Relaxed structures from a DFT study of Zn on Ba's site in BaTiO3 (P4mm)

They can include metastable forms and reference structures, such as a clean host or a free molecule. Learned potentials proposed many of the starting structures, and made any amorphous part.

A periodic cell (Ba11O36Ti12Zn), relaxed in r2SCAN:
60
Lattice="-3.972 -7.944 -4.1134 3.972 -7.944 4.1134 -7.944 3.972 4.1134" pbc="T T T"
Ti -5.896 -6.011 -2.186
O -1.976 -11.933 -1.995
O -3.963 -9.955 -1.972
O -5.978 -7.933 -1.97
O -1.955 -7.942 -1.971
O -7.963 -5.95 -1.992
O -3.962 -5.929 -1.978
O -1.97 -3.949 -2.003
Ba -3.978 -7.943 -0.037
Ba -7.976 -3.978 -0.027
Ba -3.974 -3.976 -0.012
O -2.006 -13.882 0.127
O -1.993 -9.925 0.141
O -9.918 -5.979 0.123
O -5.963 -5.968 0.134
O -1.984 -5.966 0.125
O -5.958 -1.978 0.12
O -1.993 -1.996 0.112
O -5.959 -9.935 0.163
Ti -9.995 -5.901 1.925
Ti -9.969 -2.04 1.926
Ti -1.959 -1.951 1.914
Ti -1.993 -9.953 1.974
Ti -5.935 -9.893 1.995
Ti -6.007 -5.951 1.966
Ti -2.013 -5.967 1.958
Ti -5.983 -1.989 1.959
O -1.977 -11.898 2.129
O -3.986 -9.944 2.122
O 0.019 -9.909 2.113
O -5.971 -7.961 2.133
O -1.988 -7.938 2.125
O -7.931 -5.959 2.116
O -3.962 -5.969 2.111
O 0.023 -5.98 2.114
O -5.955 -3.972 2.107
O -1.969 -3.971 2.112
O -7.928 -1.99 2.112
O -3.967 -1.972 2.101
O -5.971 0.016 2.121
O -6.043 -11.918 2.21
O -7.938 -10.015 2.202
O 2.08 -7.941 2.204
Ba -3.964 -3.959 3.983
Ba -7.968 -7.971 4.086
Ba -3.968 -7.935 4.109
Ba 0.035 -7.948 4.084
Ba -7.942 -3.973 4.101
Ba -0.009 -3.978 4.104
Ba -7.966 0.017 4.081
Ba -3.977 -0.02 4.108
O -5.938 -9.908 4.238
O -5.947 -5.946 4.247
O -1.987 -5.949 4.256
O -5.947 -1.996 4.25
Ti -5.992 -6.005 6.093
Ti -1.934 -5.99 6.099
Ti -6.005 -1.937 6.095
O -3.972 -5.876 6.302
Zn -3.977 -3.978 7.081

A periodic cell (Ba11O36Ti12Zn, charge +2), relaxed in r2SCAN:
60
Lattice="-3.972 -7.944 -4.1134 3.972 -7.944 4.1134 -7.944 3.972 4.1134" pbc="T T T"
O -4.039 -6.097 -2.163
O -3.991 -9.941 -1.993
O -1.949 -7.958 -2.005
O -2.031 -3.935 -2.013
O -2.028 -11.977 -1.947
Ti -6.093 -5.953 -1.831
Ba -0.032 -11.893 -0.022
Ba -3.997 -7.966 -0.015
Ba -0.044 -7.952 -0.022
O -5.967 -5.955 0.043
Ba -8.026 -3.964 -0.027
Ba -3.991 -3.946 -0.013
Ba -0.058 -3.93 -0.038
O -2.005 -9.928 0.121
O -9.928 -6.012 0.126
O -2.049 -5.959 0.056
O -5.962 -1.991 0.084
O -2.015 -1.967 0.092
O -5.958 -9.984 0.168
O -0.812 -14.366 0.701
Ti -10.044 -5.889 1.929
Ti -2.065 -5.896 1.917
Ti -9.829 -2.026 1.918
Ti -5.918 -1.988 1.93
Ti -1.968 -1.886 1.91
O -3.96 -13.877 2.039
O -1.961 -12.022 2.044
Ti -5.985 -9.884 1.99
Ti -2.038 -9.872 1.958
O -3.98 -9.988 2.111
O -7.961 -9.874 2.097
O 0.03 -9.88 2.098
O -2.008 -7.979 2.105
O -5.939 -7.921 2.106
O -7.91 -5.975 2.092
O -3.957 -5.954 2.085
O 0.041 -6.011 2.128
Ti -6.041 -5.936 2.083
O -5.994 -3.982 2.076
O -1.976 -4.011 2.083
O -7.978 -1.976 2.076
O -4.019 -2.022 2.073
O -5.98 0.011 2.098
O -2.12 -0.069 2.242
O -6.188 -11.896 2.299
O 2.162 -7.842 2.302
Ba -3.977 -3.969 4.032
Ba -3.976 -7.927 4.076
Ba 0.006 -7.923 4.089
Ba -0.043 -3.957 4.095
O -6.003 -1.998 4.139
Ba -4.023 -0.021 4.133
O -5.956 -9.883 4.227
O -5.966 -5.91 4.205
O -2.015 -5.917 4.278
Ti -6.024 -1.939 5.928
Ti -6.001 -5.997 6.123
Ti -2.105 -5.985 6.111
O -4 -5.955 6.238
Zn -4.001 -3.695 7.374

A periodic cell (Ba11O36Ti12Zn, charge +4, atomic moments summing to 1.7 μB), relaxed in r2SCAN:
60
Lattice="-3.972 -7.944 -4.1134 3.972 -7.944 4.1134 -7.944 3.972 4.1134" pbc="T T T"
O -4.02 -6.066 -2.114
O -1.987 -11.995 -1.957
O -3.993 -9.944 -2.005
O -1.957 -7.943 -1.999
O -2.01 -3.928 -2.016
Ti -6.144 -5.904 -1.774
Ba -0.038 -11.896 -0.014
Ba -3.995 -7.966 -0.013
Ba -0.044 -7.942 -0.031
Ba -8.024 -3.944 0.003
Ba -3.995 -3.947 -0.008
Ba -0.043 -3.931 -0.043
O -2.011 -9.926 0.13
O -9.922 -5.99 0.129
O -5.993 -5.958 0.058
O -2.043 -5.95 0.061
O -5.962 -1.987 0.081
O -2.017 -1.976 0.08
O -5.993 -9.941 0.179
O -0.784 -14.497 0.892
Ti -10.028 -5.86 1.919
Ti -2.067 -5.91 1.902
Ti -9.79 -2.024 1.921
Ti -5.915 -1.994 1.92
Ti -1.949 -1.948 1.875
O -1.978 -12.024 2.033
Ti 1.906 -9.993 1.996
Ti -5.925 -9.87 2.003
Ti -2.022 -9.854 1.951
O -3.999 -13.868 2.063
O -3.997 -9.967 2.109
O 0.022 -9.886 2.091
O -2.002 -7.966 2.091
O -5.999 -7.937 2.116
O -7.921 -5.967 2.109
O -3.97 -5.965 2.074
O 0.038 -5.997 2.134
Ti -6.047 -5.928 2.113
O -5.979 -3.978 2.072
O -1.985 -3.988 2.073
O -7.953 -1.974 2.084
O -4.007 -1.971 2.068
O -6.01 0.04 2.093
O -8.013 -9.992 2.227
O -2.096 -0.015 2.15
O -6.118 -11.882 2.256
O 2.091 -7.859 2.299
Ba -3.963 -3.954 3.967
Ba -3.967 -7.922 4.072
Ba -0.023 -7.931 4.092
Ba -0.052 -3.934 4.085
O -5.982 -1.998 4.136
Ba -4.025 -0.028 4.142
O -5.941 -9.871 4.24
O -5.961 -5.917 4.2
O -2.023 -5.914 4.275
Ti -6.047 -1.939 5.916
Ti -2.035 -6.004 6.093
O -4.006 -5.82 6.318
Zn -3.991 -3.93 7.106

A periodic cell (Ba11O36Ti12Zn, charge +1, atomic moments summing to 0.9 μB), relaxed in r2SCAN:
60
Lattice="-3.972 -7.944 -4.1134 3.972 -7.944 4.1134 -7.944 3.972 4.1134" pbc="T T T"
Ti -5.88 -6.015 -2.191
O -1.955 -11.938 -1.995
O -3.958 -9.961 -1.978
O -5.978 -7.931 -1.973
O -1.948 -7.943 -1.981
O -7.971 -5.931 -1.993
O -3.955 -5.921 -1.985
O -1.953 -3.944 -2.005
Ba -0.022 -11.943 -0.02
Ba -3.976 -7.941 -0.05
Ba -7.967 -3.977 -0.014
Ba -3.979 -3.984 -0.011
Ba -0.027 -3.961 -0.016
O -2.008 -13.873 0.13
O -1.99 -9.925 0.144
O -9.913 -5.983 0.122
O -5.965 -5.968 0.135
O -1.984 -5.966 0.124
O -5.958 -1.978 0.122
O -2.002 -2.005 0.111
O -5.969 -9.943 0.176
Ti -10.003 -5.892 1.917
Ti -9.964 -2.05 1.917
Ti -1.96 -1.947 1.907
Ti -1.993 -9.951 1.972
Ti -5.911 -9.87 2
Ti -2.032 -5.972 1.95
Ti -6.016 -5.945 1.959
Ti -5.982 -1.999 1.954
O -1.972 -11.891 2.126
O -3.995 -9.955 2.119
O 0.03 -9.9 2.109
O -5.99 -7.965 2.128
O -1.986 -7.94 2.13
O -7.928 -5.961 2.12
O -3.965 -5.974 2.109
O 0.036 -5.994 2.117
O -5.96 -3.97 2.102
O -1.969 -3.975 2.111
O -7.927 -1.986 2.117
O -3.974 -1.97 2.1
O -5.993 0.024 2.12
O -6.078 -11.918 2.239
O -7.939 -10.043 2.237
O 2.11 -7.943 2.237
Ba -3.969 -3.955 3.954
Ba -3.966 -7.945 4.101
Ba 0.031 -7.947 4.106
Ba -7.953 -3.966 4.093
Ba -0.006 -3.973 4.094
Ba -3.973 -0.014 4.092
O -5.932 -9.905 4.235
O -5.94 -5.941 4.257
O -1.998 -5.937 4.268
O -5.939 -2 4.262
Ti -6.009 -6.026 6.095
Ti -1.911 -6.012 6.102
Ti -6.024 -1.92 6.099
O -3.974 -5.852 6.337
Zn -3.975 -3.981 7.002

A periodic cell (Ba11O36Ti12Zn, charge +3, atomic moments summing to 0.9 μB), relaxed in r2SCAN:
60
Lattice="-3.972 -7.944 -4.1134 3.972 -7.944 4.1134 -7.944 3.972 4.1134" pbc="T T T"
O -4.037 -6.109 -2.16
O -2.009 -11.978 -1.955
O -4 -9.934 -1.994
O -1.957 -7.94 -1.991
O -2.027 -3.943 -2.013
Ti -6.147 -5.92 -1.782
Ba -0.033 -11.89 -0.03
Ba -4.006 -7.964 -0.001
Ba -0.041 -7.938 -0.016
O -5.988 -5.953 0.048
Ba -8.027 -3.942 -0.004
Ba -3.994 -3.95 -0.014
Ba -0.035 -3.935 -0.035
O -2.01 -9.923 0.128
O -9.933 -5.984 0.128
O -2.044 -5.949 0.062
O -5.957 -1.987 0.08
O -2.007 -1.974 0.081
O -5.988 -9.94 0.174
O -0.776 -14.496 0.837
Ti -10.041 -5.872 1.922
Ti -2.057 -5.9 1.91
Ti -9.79 -2.023 1.922
Ti -5.906 -1.983 1.92
Ti -1.953 -1.929 1.881
O -1.961 -12.036 2.026
Ti 1.915 -9.965 2.002
Ti -5.982 -9.894 2.005
Ti -2.041 -9.857 1.956
O -3.989 -13.872 2.063
O -3.985 -9.969 2.112
O 0.021 -9.888 2.097
O -2.009 -7.965 2.093
O -5.969 -7.923 2.121
O -7.917 -5.958 2.101
O -3.964 -5.951 2.078
O 0.03 -5.992 2.133
Ti -6.039 -5.931 2.117
O -5.973 -3.974 2.075
O -1.984 -3.983 2.073
O -7.951 -1.975 2.077
O -3.998 -1.987 2.068
O -5.992 0.025 2.103
O -6.11 -11.901 2.248
O -7.986 -9.946 2.179
O -2.098 -0.015 2.152
O 2.094 -7.872 2.281
Ba -3.966 -3.949 4.009
Ba -3.972 -7.92 4.072
Ba -0.011 -7.923 4.088
Ba -0.057 -3.936 4.09
O -5.983 -1.999 4.142
Ba -4.021 -0.034 4.148
O -5.945 -9.884 4.238
O -5.966 -5.912 4.192
O -2.024 -5.921 4.27
Ti -6.026 -1.947 5.931
Ti -2.078 -5.985 6.095
O -4.008 -5.877 6.279
Zn -3.994 -3.9 7.213

A periodic cell (Ba11O36Ti12Zn, charge +2), relaxed in r2SCAN:
60
Lattice="-3.972 -7.944 -4.1134 3.972 -7.944 4.1134 -7.944 3.972 4.1134" pbc="T T T"
Ti -5.898 -5.97 -2.217
Ti -2.074 -9.815 -2.109
O -5.962 -7.902 -2.012
O -7.963 -5.939 -1.985
O -3.965 -5.9 -2.017
O -3.956 -9.939 -1.93
O -1.978 -7.909 -1.949
Ba -3.995 -7.894 -0.05
Ba -4.006 -11.865 -0.001
Ba -0.023 -11.911 -0.012
Ba -7.901 -3.985 -0.028
Ba -3.977 -3.962 -0.018
O -2.084 -13.774 0.11
O -1.957 -9.894 0.093
O -2.005 -5.93 0.101
O -10.101 -5.755 0.118
O -5.939 -1.952 0.115
O -1.947 -1.972 0.088
O -6.048 -9.888 0.224
O -5.953 -5.958 0.153
Ti -1.879 -9.885 1.941
Ti -2.071 -5.919 1.934
Ti -9.986 -2.046 1.896
Ti -5.961 -1.99 1.941
Ti -1.985 -1.923 1.894
Ti -5.74 -9.902 2.032
Ti -6.025 -5.939 1.981
Ti 1.798 -5.798 2.014
O -5.972 -11.87 2.136
O -1.957 -11.846 2.121
O -3.941 -9.882 2.096
O 0.064 -9.849 2.087
O -9.848 -7.921 2.088
O -1.966 -7.931 2.099
O -3.973 -5.977 2.11
O -7.949 -5.912 2.082
O -0.014 -5.918 2.093
O -5.946 -3.942 2.107
O -1.988 -3.949 2.099
O -7.947 -1.972 2.055
O -3.953 -1.943 2.08
O -5.965 0.047 2.123
O -6.057 -7.993 2.172
O 2.044 -7.874 2.185
Ba -3.957 -3.952 4.045
Ba -3.936 -7.924 4.095
Ba 0.038 -7.936 4.097
Ba -7.937 -3.91 4.069
Ba -7.971 0.02 4.055
Ba -3.971 0.046 4.067
O -6.058 -10.01 4.153
O -1.969 -5.95 4.207
O -5.948 -5.937 4.232
O -5.9 -1.95 4.305
Ti -1.895 -6.008 6.017
Ti -5.906 -6.062 6.071
O -5.941 -7.929 6.162
O -3.978 -5.874 6.254
O -4.636 -3.164 6.606
Zn -3.436 -4.377 7.628

A periodic cell (Ba25O78Ti26Zn), relaxed in r2SCAN:
130
Lattice="11.9159 3.972 0 0 11.9159 -4.1134 3.972 0 12.3402" pbc="T T T"
Ti 5.92 9.937 -2.156
Ti 1.916 9.998 -2.2
Ti 9.914 9.984 -2.158
Ti 9.963 13.965 -2.207
O 1.986 7.928 -2.008
O 5.966 7.931 -2.001
O 3.986 9.926 -2.009
O 7.962 9.917 -2.008
O 11.924 9.918 -2.003
O 2.01 11.915 -1.978
O 5.971 11.91 -2.005
O 9.942 11.902 -2.011
O 7.951 13.902 -2.014
O 11.917 13.876 -1.98
Ba 3.976 3.975 -0.014
Ba 7.974 3.975 -0.027
Ba 7.949 7.948 -0.027
Ba 11.918 7.919 -0.03
Ba 3.964 7.952 -0.03
Ba 3.973 11.916 -0.039
Ba 7.956 11.926 -0.037
Ba 11.914 11.916 -0.02
O 2.002 1.997 0.11
O 5.962 1.985 0.104
O 1.988 5.958 0.107
O 5.963 5.96 0.106
O 9.924 5.972 0.11
O 1.981 9.932 0.119
O 5.967 9.93 0.106
O 9.935 9.931 0.11
O 9.937 13.909 0.13
Ti 1.944 1.939 1.91
Ti 5.956 1.986 1.948
Ti 1.998 5.926 1.948
Ti 5.991 5.949 1.947
Ti 9.99 5.909 1.907
Ti 1.98 9.906 1.947
Ti 5.971 9.916 1.943
Ti 9.942 9.899 1.95
Ti 9.933 13.887 1.957
O 3.983 1.98 2.1
O 1.987 3.981 2.103
O 5.959 3.975 2.104
O 9.914 3.975 2.131
O 3.974 5.964 2.105
O 7.943 5.958 2.102
O 11.922 5.983 2.133
O 5.966 7.949 2.106
O 1.988 7.953 2.111
O 9.937 7.955 2.106
O 3.982 9.934 2.097
O 7.947 9.932 2.108
O 11.92 9.939 2.109
O 5.966 11.922 2.097
O 9.929 11.925 2.114
O 11.921 13.909 2.119
Ba 3.975 11.912 3.985
Ba 3.968 3.956 4.066
Ba 7.95 3.969 4.079
Ba 11.913 3.972 4.079
Ba 3.978 7.939 4.075
Ba 7.965 7.926 4.074
Ba 11.921 7.94 4.083
Ba 7.951 11.912 4.081
Ba 11.92 11.907 4.077
O 1.983 1.986 4.24
O 5.965 1.989 4.227
O 5.96 5.958 4.235
O 9.938 5.956 4.248
O 5.957 9.938 4.24
O 9.934 9.931 4.24
O 13.908 9.93 4.24
O 9.933 13.901 4.244
O 13.916 13.911 4.246
Ti 5.965 1.977 6.063
Ti 5.961 5.931 6.071
Ti 9.933 5.946 6.075
Ti 13.895 5.941 6.066
Ti 6.002 9.893 6.081
Ti 9.96 9.926 6.079
Ti 13.921 9.898 6.077
Ti 9.929 13.9 6.081
Ti 13.877 13.864 6.086
O 3.979 1.996 6.216
O 7.942 1.999 6.228
O 5.96 3.982 6.225
O 9.934 3.982 6.238
O 13.902 3.979 6.218
O 3.975 5.962 6.227
O 7.939 5.97 6.228
O 11.921 5.969 6.236
O 5.943 7.964 6.222
O 9.928 7.959 6.232
O 13.905 7.956 6.231
O 11.921 9.943 6.225
O 7.931 9.954 6.221
O 9.941 11.923 6.231
O 13.923 11.936 6.225
O 11.934 13.918 6.222
O 3.978 10.009 6.296
O 5.875 11.912 6.305
Zn 3.978 11.916 7.074
Ba 3.972 3.974 8.206
Ba 7.946 3.976 8.199
Ba 11.919 3.97 8.203
Ba 7.944 7.946 8.205
Ba 3.973 7.979 8.195
Ba 11.91 7.952 8.208
Ba 7.917 11.916 8.2
Ba 11.91 11.913 8.214
O 5.957 5.957 8.345
O 5.971 9.917 8.342
O 9.929 9.93 8.34
O 13.908 9.931 8.338
O 13.891 13.889 8.334
O 5.952 1.973 8.357
O 13.916 5.946 8.355
O 9.931 5.956 8.353
Ti 5.987 2.033 10.2
Ti 5.928 6.018 10.186
Ti 9.896 5.96 10.194
Ti 13.863 6.003 10.199
O 7.936 1.962 10.336
O 5.945 3.941 10.337
O 9.927 3.962 10.346
O 7.948 5.945 10.337
O 11.937 5.93 10.334
O 13.927 7.916 10.335
O 3.978 1.897 10.412
O 13.994 3.968 10.422

A periodic cell (Ba25O78Ti26Zn, charge +2), relaxed in r2SCAN:
130
Lattice="11.9159 3.972 0 0 11.9159 -4.1134 3.972 0 12.3402" pbc="T T T"
Ti 5.906 9.944 -2.155
Ti 1.917 10.012 -2.184
Ti 9.981 13.987 -2.153
Ti 9.882 9.984 -2.132
O 1.973 7.913 -1.99
O 5.976 7.91 -2.007
O 3.982 9.907 -1.996
O 7.946 9.911 -1.989
O 11.924 9.901 -1.987
O 2.018 11.898 -1.97
O 5.932 11.905 -1.996
O 9.926 11.867 -1.981
O 7.896 13.864 -1.984
O 11.902 13.878 -1.951
Ba 3.974 3.976 -0.027
Ba 7.962 3.962 -0.002
Ba 3.935 7.95 -0.026
Ba 7.909 7.965 -0.006
Ba 11.918 7.953 -0.007
Ba 3.967 11.899 -0.011
Ba 7.928 11.912 -0.012
Ba 11.901 11.908 0
O 1.996 2.008 0.122
O 5.96 1.995 0.121
O 1.982 5.95 0.148
O 5.942 5.96 0.111
O 1.968 9.921 0.147
O 5.955 9.907 0.139
O 9.915 9.917 0.152
O 9.916 13.864 0.175
O 11.098 5.485 0.711
Ti 2.096 1.961 1.932
Ti 6.026 1.981 1.963
O 11.841 5.816 1.958
Ti 1.929 5.934 1.984
Ti 5.871 5.945 1.959
O 7.979 5.938 2.028
Ti 1.964 9.905 1.97
Ti 5.93 9.912 1.975
Ti 9.891 9.95 1.984
Ti 9.908 13.893 1.993
O 3.941 1.984 2.11
O 1.946 3.956 2.136
O 5.952 3.977 2.124
O 3.979 5.946 2.122
O 9.936 7.842 2.073
O 1.978 7.944 2.143
O 5.955 7.931 2.138
O 3.966 9.923 2.126
O 7.941 9.9 2.142
O 11.907 9.915 2.139
O 5.948 11.907 2.125
O 11.903 13.895 2.144
O 9.911 11.884 2.151
O 9.807 3.9 2.282
Ti 9.803 5.941 2.312
Ba 11.902 3.935 4.129
Ba 3.958 3.959 4.1
Ba 3.95 7.949 4.112
Ba 11.897 7.967 4.137
Ba 3.968 11.906 4.061
Ba 7.919 11.914 4.113
Ba 11.915 11.92 4.123
O 1.901 1.979 4.19
Ba 7.884 3.934 4.172
O 5.961 5.96 4.25
O 9.92 5.962 4.177
Ba 7.887 7.975 4.157
O 9.913 9.907 4.247
O 13.898 9.935 4.25
O 5.937 1.976 4.252
O 5.924 9.962 4.295
O 9.922 13.899 4.252
O 13.906 13.957 4.306
Ti 13.874 5.928 6.046
Ti 5.934 1.963 6.092
Ti 5.914 5.945 6.096
Ti 5.901 9.925 6.144
Ti 9.896 9.947 6.092
Ti 13.877 9.893 6.09
Ti 9.934 13.91 6.093
Ti 13.906 13.872 6.146
O 3.936 1.983 6.205
O 7.925 1.981 6.25
O 5.934 3.974 6.249
O 9.92 3.983 6.239
O 13.877 3.981 6.22
O 3.969 5.97 6.236
O 7.953 5.961 6.235
Ti 9.906 5.959 6.24
O 11.881 5.967 6.215
O 9.907 7.938 6.237
O 5.933 7.964 6.248
O 13.89 7.957 6.213
O 11.915 9.93 6.231
O 7.919 9.976 6.241
O 9.94 11.916 6.235
O 3.946 9.97 6.308
O 13.899 11.955 6.253
O 11.919 13.952 6.253
O 5.753 11.932 6.4
Ba 11.898 3.944 8.22
Ba 3.969 3.986 8.206
Ba 7.916 3.964 8.226
Ba 3.945 7.975 8.23
Ba 7.911 7.957 8.226
Ba 11.889 7.975 8.212
Ba 7.909 11.916 8.196
Ba 11.909 11.914 8.219
O 9.942 5.95 8.304
O 13.867 5.953 8.262
O 9.918 9.926 8.345
O 5.94 1.962 8.363
O 5.948 5.959 8.351
O 5.954 9.908 8.356
O 13.894 9.906 8.364
O 13.868 13.907 8.379
Ti 13.868 6.006 10.053
Ti 5.965 2.051 10.212
Ti 5.89 6.013 10.192
Ti 9.872 5.964 10.22
O 7.921 1.948 10.343
O 3.948 2.019 10.337
O 5.968 3.954 10.35
O 9.919 3.97 10.345
O 7.98 5.952 10.33
O 11.978 5.912 10.393
O 13.893 7.87 10.412
O 14.057 4.071 10.557
Zn 3.962 0.26 11.479

A periodic cell (Ba25O78Ti26Zn, charge +4, atomic moments summing to 1.8 μB), relaxed in r2SCAN:
130
Lattice="11.9159 3.972 0 0 11.9159 -4.1134 3.972 0 12.3402" pbc="T T T"
Ti 5.915 9.938 -2.155
Ti 1.926 10.026 -2.192
Ti 9.996 13.927 -2.173
Ti 9.897 9.982 -2.136
O 1.983 7.904 -1.995
O 5.987 7.896 -2.006
O 3.998 9.906 -1.998
O 7.973 9.894 -1.988
O 11.926 9.902 -1.985
O 2.028 11.901 -1.964
O 5.966 11.898 -1.999
O 9.936 11.888 -1.989
O 7.931 13.887 -1.981
O 11.911 13.877 -1.963
Ba 3.983 3.979 -0.02
Ba 7.947 3.959 0.019
Ba 3.938 7.948 -0.027
Ba 7.912 7.967 0
Ba 11.936 7.96 -0.006
Ba 3.986 11.886 -0.015
Ba 7.939 11.91 -0.02
Ba 11.913 11.916 -0.001
O 2.039 2.01 0.125
O 5.978 1.994 0.125
O 1.981 5.937 0.148
O 5.949 5.957 0.112
O 1.974 9.919 0.141
O 5.97 9.899 0.133
O 9.929 9.916 0.141
O 9.919 13.896 0.156
O 11.162 5.321 0.873
Ti 2.154 1.959 1.929
Ti 6.045 1.979 1.964
O 11.878 5.814 1.961
Ti 1.927 5.939 1.982
Ti 5.86 5.944 1.965
O 9.963 7.809 2.038
Ti 1.977 9.898 1.958
Ti 5.942 9.894 1.968
Ti 9.902 9.974 1.969
Ti 9.918 13.911 1.978
O 3.985 1.976 2.118
O 1.938 3.927 2.136
O 5.964 3.974 2.124
O 3.974 5.935 2.121
O 7.96 5.947 2.062
O 1.98 7.934 2.135
O 5.954 7.93 2.134
O 3.971 9.919 2.113
O 7.954 9.891 2.135
O 11.912 9.904 2.137
O 5.962 11.91 2.113
O 9.919 11.883 2.128
O 11.906 13.9 2.134
O 9.848 3.941 2.205
Ti 9.754 5.974 2.359
Ba 3.986 11.893 4.001
Ba 11.917 3.93 4.139
Ba 3.969 3.954 4.1
Ba 3.957 7.942 4.102
Ba 11.914 7.965 4.144
Ba 7.935 11.911 4.099
Ba 11.92 11.913 4.1
O 1.92 1.974 4.193
O 5.954 1.975 4.249
Ba 7.887 3.931 4.172
O 9.912 5.963 4.188
Ba 7.893 7.981 4.161
O 9.926 9.903 4.243
O 5.962 5.961 4.251
O 13.904 9.93 4.251
O 5.924 9.954 4.284
O 9.93 13.898 4.254
O 13.921 13.955 4.308
Ti 13.888 5.912 6.037
Ti 5.945 1.943 6.082
Ti 5.934 5.916 6.092
Ti 5.987 9.896 6.128
Ti 9.951 9.937 6.082
Ti 13.913 9.868 6.085
Ti 13.868 13.844 6.138
Ti 9.94 13.902 6.085
O 3.946 1.986 6.198
O 7.934 1.983 6.247
O 5.946 3.985 6.237
O 9.919 3.984 6.235
O 13.882 3.979 6.212
O 3.969 5.97 6.239
O 7.95 5.976 6.239
O 11.884 5.968 6.215
O 9.915 7.949 6.24
O 5.917 7.989 6.242
O 13.892 7.964 6.216
O 11.914 9.942 6.228
O 7.911 9.974 6.234
O 9.942 11.922 6.233
O 13.93 11.972 6.249
Ti 9.915 5.961 6.272
O 11.932 13.951 6.25
O 3.949 10.088 6.38
O 5.835 11.937 6.366
Zn 3.992 11.965 7.146
Ba 11.901 3.939 8.206
Ba 3.985 3.983 8.196
Ba 7.915 3.96 8.217
Ba 3.97 7.979 8.221
Ba 7.923 7.957 8.235
Ba 11.898 7.976 8.213
Ba 7.937 11.908 8.206
Ba 11.911 11.897 8.224
O 9.945 5.948 8.295
O 13.895 5.942 8.268
O 9.931 9.92 8.347
O 5.926 1.962 8.386
O 5.954 5.957 8.351
O 5.975 9.919 8.355
O 13.907 9.909 8.369
O 13.865 13.889 8.375
Ti 13.857 5.999 10.053
Ti 6.009 2.043 10.23
Ti 5.891 6.02 10.187
Ti 9.865 5.96 10.226
O 7.933 1.96 10.34
O 9.935 3.972 10.342
O 7.984 5.934 10.327
O 5.941 3.934 10.352
O 11.994 5.909 10.391
O 13.936 7.852 10.41
O 3.935 1.919 10.461
O 14.014 4.072 10.581

A periodic cell (Ba25O78Ti26Zn, charge +1, atomic moments summing to 0.9 μB), relaxed in r2SCAN:
130
Lattice="11.9159 3.972 0 0 11.9159 -4.1134 3.972 0 12.3402" pbc="T T T"
Ti 5.937 9.928 -2.157
Ti 1.932 9.983 -2.205
Ti 9.93 9.967 -2.156
Ti 9.97 13.952 -2.208
O 1.99 7.931 -2.01
O 5.972 7.932 -2
O 3.991 9.927 -2.009
O 7.963 9.92 -2.006
O 11.924 9.922 -2.002
O 2.017 11.916 -1.986
O 5.974 11.913 -2.005
O 9.944 11.909 -2.011
O 7.955 13.904 -2.011
O 11.924 13.877 -1.986
Ba 3.98 3.976 -0.008
Ba 7.976 3.97 -0.017
Ba 7.95 7.949 -0.017
Ba 11.922 7.92 -0.022
Ba 3.967 7.952 -0.029
Ba 3.976 11.917 -0.038
Ba 7.962 11.926 -0.035
Ba 11.917 11.915 -0.019
O 2.01 2.002 0.104
O 5.966 1.984 0.107
O 1.992 5.958 0.112
O 5.966 5.96 0.109
O 9.921 5.975 0.104
O 1.985 9.93 0.126
O 5.969 9.929 0.111
O 9.938 9.93 0.114
O 9.941 13.907 0.135
Ti 1.949 1.942 1.907
Ti 5.962 1.984 1.946
Ti 1.994 5.94 1.95
Ti 9.985 5.912 1.906
Ti 5.982 5.956 1.948
Ti 1.98 9.919 1.948
Ti 5.968 9.925 1.943
Ti 9.938 9.913 1.952
Ti 9.935 13.898 1.959
O 3.987 1.983 2.101
O 1.991 3.979 2.104
O 5.965 3.973 2.107
O 9.914 3.975 2.127
O 3.98 5.961 2.108
O 7.945 5.956 2.103
O 11.924 5.983 2.126
O 1.994 7.946 2.116
O 5.967 7.947 2.11
O 9.94 7.952 2.106
O 3.985 9.928 2.103
O 7.95 9.929 2.111
O 11.925 9.932 2.112
O 5.971 11.917 2.103
O 9.934 11.917 2.12
O 11.926 13.903 2.125
Ba 3.98 11.915 3.984
Ba 3.97 3.961 4.072
Ba 7.954 3.973 4.085
Ba 11.918 3.973 4.071
Ba 3.98 7.942 4.079
Ba 7.966 7.93 4.073
Ba 11.92 7.942 4.086
Ba 7.952 11.912 4.084
Ba 11.922 11.908 4.083
O 1.985 1.986 4.243
O 5.969 1.989 4.228
O 5.962 5.96 4.238
O 9.936 9.933 4.243
O 13.912 9.931 4.242
O 9.94 5.956 4.252
O 5.955 9.941 4.253
O 9.936 13.902 4.25
O 13.923 13.914 4.26
Ti 5.967 1.984 6.059
Ti 5.962 5.936 6.071
Ti 9.936 5.951 6.076
Ti 13.897 5.95 6.064
Ti 6.007 9.889 6.09
Ti 9.959 9.928 6.078
Ti 13.92 9.905 6.076
Ti 9.934 13.897 6.084
Ti 13.877 13.859 6.095
O 3.983 1.991 6.217
O 7.946 1.99 6.232
O 5.963 3.975 6.228
O 9.939 3.977 6.242
O 13.906 3.973 6.224
O 3.98 5.96 6.23
O 7.943 5.969 6.231
O 11.925 5.965 6.238
O 5.942 7.963 6.226
O 9.931 7.958 6.235
O 13.909 7.951 6.232
O 11.927 9.942 6.229
O 7.933 9.957 6.226
O 9.942 11.924 6.233
O 13.931 11.935 6.229
O 11.939 13.923 6.226
O 3.979 10.017 6.31
O 5.871 11.914 6.316
Zn 3.977 11.916 7.069
Ba 3.977 3.97 8.204
Ba 7.949 3.974 8.2
Ba 11.924 3.972 8.204
Ba 7.953 7.941 8.213
Ba 11.918 7.946 8.208
Ba 3.977 7.972 8.203
Ba 7.922 11.915 8.21
Ba 11.914 11.912 8.22
O 5.96 5.955 8.346
O 5.98 9.911 8.333
O 9.936 9.927 8.342
O 13.912 9.928 8.344
O 13.893 13.884 8.33
O 5.953 1.971 8.369
O 13.922 5.944 8.372
O 9.937 5.954 8.359
Ti 5.995 2.029 10.208
Ti 9.909 5.95 10.195
Ti 5.943 5.998 10.184
Ti 13.867 6 10.209
O 7.937 1.962 10.34
O 5.943 3.947 10.338
O 9.93 3.963 10.348
O 7.949 5.947 10.338
O 11.941 5.93 10.34
O 13.932 7.921 10.338
O 3.98 1.897 10.426
O 14.001 3.972 10.432
